Crystal record: Zr2SiO3 (P-6m2)

This crystal was modelled from Ti2GeO3 (P-6m2; itself made from TiO by substitution) by replacing Ti by Zr, then replacing Ge by Si.

Structure relaxed by PBEsol in the program VASP. Relaxed separately: the machine-learned potential MACE-MPA-0.

Computing times, on virtual CPUs of a shared server
Method | k-points | One run
PBEsol (VASP) | 13×13×4 | 86 s on 1 CPU
MACE-MPA-0 | n/a | under 1 s on 1 CPU
One run is the wall time to compute the 6-atom cell from scratch, at fixed geometry with those k-points, plus any analysis of its bands, orbitals and charges, which differs between methods.

A machine-learned potential finds that this structure, once disturbed, distorts and gains at least 278 meV per atom. The density of states is a broadened average over interpolated bands, and can be 20% or more from the value at the Fermi level itself.

The crystal is hexagonal (P-6m2). Its primitive cell in POSCAR format:
Zr2SiO3
1.0
3.0532 0 0
-1.5266 2.6441 0
0 0 9.6064
O Zr Si
3 2 1
Direct
0 0 0.2172
0 0 0.5
0 0 0.7828
0.6667 0.3333 0.3429
0.6667 0.3333 0.6571
0.6667 0.3333 0

Formation energy (eV/atom): PBEsol gives −2.012, MACE-MPA-0 gives −1.918
Volume per atom (Å³): PBEsol gives 12.93, MACE-MPA-0 gives 15.77
Density of states at E_F (states/eV per atom): PBEsol gives 0.49

It has no band gap in PBEsol, and the states at the Fermi level are mainly Zr d.

At 0 K, MACE-MPA-0 finds it unstable, with imaginary vibration at the zone centre (down to 45i cm⁻¹).